Tetragonal Ba2PbTi3O9 from first principles

This crystal was derived from Ba2SrTi3O9 (P4/mmm; itself made from BaTiO3 by substitution) by replacing Sr by Pb.

How was it computed?
The geometry is from PBEsol (420 eV cutoff) under symmetry constraints. Single-point runs followed with the hybrid B3LYP. Values from the machine-learned potential MACE-MPA-0+D3(BJ) follow a separate relaxation.

Computing times, on virtual CPUs of a shared Intel Xeon (Granite Rapids) server
Method | k-points | One run
PBEsol | 6×6×2 | 15 s on 1 CPU
B3LYP | 4×4×1 | 2.1 min on 1 CPU
MACE-MPA-0+D3(BJ) | n/a | under 1 s on 1 CPU
One run is the wall time to compute the 15-atom cell from scratch, at fixed geometry with those k-points, plus any analysis of its bands, orbitals and charges, which differs between methods.

A machine-learned potential finds that this structure, once disturbed, distorts and gains at least 14 meV per atom. Spin-orbit coupling is left out of the properties listed below, though the crystal holds Pb.

What does the calculation predict?
Band gap (eV): PBEsol gives 1.87, B3LYP gives 3.49
Formation energy (eV/atom): PBEsol gives −2.937, MACE-MPA-0+D3(BJ) gives −3.043
Volume per atom (Å³): PBEsol gives 12.36, MACE-MPA-0+D3(BJ) gives 12.69
Harmonic-mean electron mass (m_e): PBEsol gives 0.608

In PBEsol the gap is indirect; the valence edge is mainly O p; the conduction edge is mainly Ti d.

What is known of its stability?
At 0 K, PBEsol finds it unstable, with imaginary vibration at the zone centre (down to 169i cm⁻¹).

Where are the atoms?
The crystal is tetragonal (P4/mmm). Its primitive cell in POSCAR format:
Ba2PbTi3O9
1.0
3.9548 0 0
0 3.9548 0
0 0 11.8498
O Ti Pb Ba
9 3 1 2
Direct
0.5 0 0.664
0 0.5 0.664
0 0 0.8322
0.5 0 0
0 0.5 0
0 0 0.1678
0.5 0 0.336
0 0.5 0.336
0 0 0.5
0 0 0.664
0 0 0
0 0 0.336
0.5 0.5 0.5
0.5 0.5 0.8318
0.5 0.5 0.1682